Computed properties of NbCuZn (Cmcm)

NbCuZn was modelled from NbIrZn (Cmcm) by replacing Ir by Cu.

Method
Structure relaxed by PBEsol in a DFT program. Relaxed separately: the hybrid HSE06.

Computing times, on virtual CPUs of a shared Intel Xeon server
Method | k-points | One run
PBEsol | 10×10×8 | 1.9 min on 1 CPU
r2SCAN | 10×10×8 | 84 s on 1 CPU
HSE06 | 8×8×7 | 1.7 min on 6 CPUs
One run is the wall time to compute the 6-atom cell from scratch, at fixed geometry with those k-points, plus any analysis of its bands, orbitals and charges, which differs between methods.

The plasma energy is the unscreened one, from the bands' slopes on the Fermi surface, which was sampled on a fine grid of its own, and not on the k-mesh. It is not the plasmon's energy, which is shifted by transitions between bands. Among metals that have been measured, Drude fits to optical data mostly come within 10% of such values for simple and noble metals. They are up to about 40% lower for transition metals and their compounds, and lower still for strongly correlated ones. The mean over directions is a root mean square. The resistivity is only the part that phonons cause in a perfect, ordered crystal, by the Boltzmann equation with harmonic phonons and no thermal expansion. In tests, half of 74 compounds measured 1.1 to 2 times r2SCAN's value, or 1.2 to 2.1 times PBEsol's, in part from their defects. A quarter measured more, carbides often several times as much, and a few about a third less than was computed. With a mean free path under about 3 nm a real metal's resistivity begins to saturate. That is left out, and may be why PBEsol puts titanium's and vanadium's about 25% high. The mean over directions is the inverse of the mean conductivity, and is near a polycrystal's value. HSE06 tends to make a metal's bands too wide and its moments too large, so a GGA is often nearer to measurement.

Structure
The crystal is orthorhombic (Cmcm). Its primitive cell in POSCAR format:
NbCuZn
1.0
1.9247 -4.3245 0
1.9247 4.3245 0
0 0 5.1208
Zn Nb Cu
2 2 2
Direct
0 0 0
0 0 0.5
0.7 0.3 0.25
0.3 0.7 0.75
0.3959 0.6041 0.25
0.6041 0.3959 0.75

Stability
At 0 K, PBEsol finds no imaginary vibration in a supercell of 192 atoms. In PBEsol it is unstable against its elements.

Properties
Formation energy (eV/atom): PBEsol gives 0.030, HSE06 gives 0.094
Volume per atom (Å³): PBEsol gives 14.21, HSE06 gives 14.61
Resistivity from phonons at 300 K (mean over directions), in μΩ cm: PBEsol gives 55.0
Drude plasma energy (mean over directions), in eV: PBEsol gives 3.96

It has no band gap in PBEsol, and the states at the Fermi level are mainly Nb d. It has none in HSE06 either.